Computed properties of Fe2GaAl (P4/mmm)

Fe2GaAl was derived from Mn2GaAl (Pmmm; itself made from TiAl by substitution) by replacing Mn by Fe.

Method
The geometry is from PBE (420 eV cutoff) under symmetry constraints. Single-point runs followed with r2SCAN. Values from the machine-learned potential MACE-MPA-0 follow a separate relaxation.

Computing times, on virtual CPUs of a shared Intel Xeon (Granite Rapids) server
Method | k-points | One run
PBE | 13×10×6 | 1.8 min on 1 CPU
r2SCAN | 13×10×6 | 2.4 min on 2 CPUs
MACE-MPA-0 | n/a | under 1 s on 1 CPU
One run is the wall time to compute the 4-atom cell from scratch, at fixed geometry with those k-points, plus any analysis of its bands, orbitals and charges, which differs between methods.

The cell's proportions changed by 31% as it relaxed. The density of states is a broadened average over interpolated bands, and can be 20% or more from the value at the Fermi level itself. The Fermi velocity is from interpolated bands, which at times puts it 10 to 20% too low. Bulk Fe2GaAl was computed with parallel spins. At its relaxed geometry under PBE, the lower of two antiparallel starts ends within 15 meV per magnetic atom, so the true order is left open.

Properties
Property | PBE | MACE-MPA-0 | r2SCAN
Formation energy (eV/atom) | −0.187 | −0.195 | n/a
Spin moment per atom (μB) | 0.35 | n/a | 0.98
Volume per atom (Å³) | 12.00 | 12.08 | n/a
Bulk modulus (GPa) | 177 | 126 | n/a
Density of states at E_F (states/eV per atom) | 1.13 | n/a | 1.02
Shear modulus (GPa) | 90 | 62 | n/a
Debye temperature from elasticity (K) | 512 | 425 | n/a
Highest phonon at Γ (cm⁻¹) | 313 | 294 | n/a
Mean Fermi velocity (10⁵ m/s) | 2.6 | n/a | 3.1

It has no band gap in PBE, and the states at the Fermi level are mainly Fe d.

Stability
At 0 K, PBE finds no imaginary vibration at the zone centre.

Structure
The crystal is tetragonal (P4/mmm). Its primitive cell in JSON:
{"lattice_angstrom": [[2.8892, 0.0, 0.0], [0.0, 2.8892, 0.0], [0.0, 0.0, 5.7487]], "species": ["Al", "Fe", "Fe", "Ga"], "fractional": [[0.0, 0.0, 0.5], [0.5, 0.5, 0.2486], [0.5, 0.5, 0.7514], [0.0, 0.0, 0.0]]}